Relaxed structures: PbTiO2S

Hydrostatic pressure was applied to PbTiO2S. The atoms and the lattice relaxed at each pressure.

PbTiO2S (Pmm2), at 3 GPa, relaxed in PBEsol (GPAW) (doubtful):
{"group": "Pmm2", "cell": {"a": 3.81, "b": 4.819, "c": 4.118}, "sites": [["O", "1b", 0, 0.5, 0.5131], ["O", "1d", 0.5, 0.5, 0.0142], ["Pb", "1a", 0, 0, 0.0504], ["S", "1c", 0.5, 0, 0.5264], ["Ti", "1d", 0.5, 0.5, 0.5861]]}

PbTiO2S (Pmm2), at 6 GPa, relaxed in PBEsol (GPAW):
{"group": "Pmm2", "cell": {"a": 3.825, "b": 4.767, "c": 4.021}, "sites": [["O", "1b", 0, 0.5, 0.5224], ["O", "1d", 0.5, 0.5, 0.0246], ["Pb", "1a", 0, 0, 0.0392], ["S", "1c", 0.5, 0, 0.5216], ["Ti", "1d", 0.5, 0.5, 0.5824]]}

PbTiO2S (Pmm2), at 9 GPa, relaxed in PBEsol (GPAW):
{"group": "Pmm2", "cell": {"a": 3.826, "b": 4.72, "c": 3.963}, "sites": [["O", "1b", 0, 0.5, 0.528], ["O", "1d", 0.5, 0.5, 0.031], ["Pb", "1a", 0, 0, 0.0331], ["S", "1c", 0.5, 0, 0.5186], ["Ti", "1d", 0.5, 0.5, 0.5796]]}
